Relaxed structures: Zn3Sb2

Hydrostatic pressure was applied to Zn3Sb2. The atoms and the lattice relaxed at each pressure.

Zn3Sb2 (Pn-3m), unstable to distortion according to a learned potential, relaxed in WC (SIESTA):
{"group": "Pn-3m", "origin": 2, "cell": {"a": 6.274}, "sites": [["Sb", "4b", 0, 0, 0], ["Zn", "6d", 0.25, 0.25, 0.75]]}

Zn3Sb2 (Pn-3m), at 1.5 GPa, relaxed in WC (SIESTA):
{"group": "Pn-3m", "origin": 2, "cell": {"a": 6.225}, "sites": [["Sb", "4b", 0, 0, 0], ["Zn", "6d", 0.25, 0.25, 0.75]]}

Zn3Sb2 (Pn-3m), at 3 GPa, relaxed in r2SCAN (VASP):
{"group": "Pn-3m", "origin": 2, "cell": {"a": 6.176}, "sites": [["Sb", "4b", 0, 0, 0], ["Zn", "6d", 0.25, 0.25, 0.75]]}

Zn3Sb2 (Pn-3m), at 3 GPa, relaxed in PBEsol (VASP):
{"group": "Pn-3m", "origin": 2, "cell": {"a": 6.142}, "sites": [["Sb", "4b", 0, 0, 0], ["Zn", "6d", 0.25, 0.25, 0.75]]}

Zn3Sb2 (Pn-3m), at 3 GPa, relaxed in WC (SIESTA):
{"group": "Pn-3m", "origin": 2, "cell": {"a": 6.176}, "sites": [["Sb", "4b", 0, 0, 0], ["Zn", "6d", 0.25, 0.25, 0.75]]}

Zn3Sb2 (Pn-3m), at 4.5 GPa, relaxed in r2SCAN (VASP):
{"group": "Pn-3m", "origin": 2, "cell": {"a": 6.132}, "sites": [["Sb", "4b", 0, 0, 0], ["Zn", "6d", 0.25, 0.25, 0.75]]}

Zn3Sb2 (Pn-3m), at 4.5 GPa, relaxed in PBEsol (VASP):
{"group": "Pn-3m", "origin": 2, "cell": {"a": 6.099}, "sites": [["Sb", "4b", 0, 0, 0], ["Zn", "6d", 0.25, 0.25, 0.75]]}

Zn3Sb2 (Pn-3m), at 4.5 GPa, relaxed in WC (SIESTA):
{"group": "Pn-3m", "origin": 2, "cell": {"a": 6.129}, "sites": [["Sb", "4b", 0, 0, 0], ["Zn", "6d", 0.25, 0.25, 0.75]]}
